Relaxed structures: CaNi2Si2

In CaNi2Si2, every Ni atom was replaced by Cu, Pd or Au. Each began in the structure of CaNi2Si2, and the atoms and the lattice relaxed within its symmetry.

CaNi2Si2 (I4/mmm), relaxed in vdW-DF-cx (Quantum ESPRESSO):
{"group": "I4/mmm", "cell": {"a": 3.955, "c": 9.597}, "sites": [["Ca", "2a", 0, 0, 0], ["Ni", "4d", 0, 0.5, 0.25], ["Si", "4e", 0, 0, 0.3699]]}

CaNi2Si2 (I4/mmm), relaxed in SCAN (VASP):
{"group": "I4/mmm", "cell": {"a": 3.956, "c": 9.569}, "sites": [["Ca", "2a", 0, 0, 0], ["Ni", "4d", 0, 0.5, 0.25], ["Si", "4e", 0, 0, 0.3679]]}

CaCu2Si2 (I4/mmm), relaxed in PBEsol (VASP):
{"group": "I4/mmm", "cell": {"a": 4.014, "c": 9.799}, "sites": [["Ca", "2a", 0, 0, 0], ["Cu", "4d", 0, 0.5, 0.25], ["Si", "4e", 0, 0, 0.3795]]}

CaPd2Si2 (I4/mmm), relaxed in PBEsol (VASP):
{"group": "I4/mmm", "cell": {"a": 4.164, "c": 9.846}, "sites": [["Ca", "2a", 0, 0, 0], ["Pd", "4d", 0, 0.5, 0.25], ["Si", "4e", 0, 0, 0.3791]]}

CaAu2Si2 (I4/mmm), relaxed in PBEsol (VASP):
{"group": "I4/mmm", "cell": {"a": 4.308, "c": 9.979}, "sites": [["Au", "4d", 0, 0.5, 0.25], ["Ca", "2a", 0, 0, 0], ["Si", "4e", 0, 0, 0.3841]]}

CaAu2Si2 (I4/mmm), relaxed in vdW-DF-cx (Quantum ESPRESSO):
{"group": "I4/mmm", "cell": {"a": 4.324, "c": 9.994}, "sites": [["Au", "4d", 0, 0.5, 0.25], ["Ca", "2a", 0, 0, 0], ["Si", "4e", 0, 0, 0.3845]]}

CaAu2Si2 (I4/mmm), relaxed in SCAN (VASP):
{"group": "I4/mmm", "cell": {"a": 4.339, "c": 9.766}, "sites": [["Au", "4d", 0, 0.5, 0.25], ["Ca", "2a", 0, 0, 0], ["Si", "4e", 0, 0, 0.3812]]}

CaAu2Si2 (I4/mmm), held on the lattice of CaNi2Si2, relaxed in PBEsol (VASP):
{"group": "I4/mmm", "cell": {"a": 3.948, "c": 9.579}, "sites": [["Au", "4d", 0, 0.5, 0.25], ["Ca", "2a", 0, 0, 0], ["Si", "4e", 0, 0, 0.3898]]}
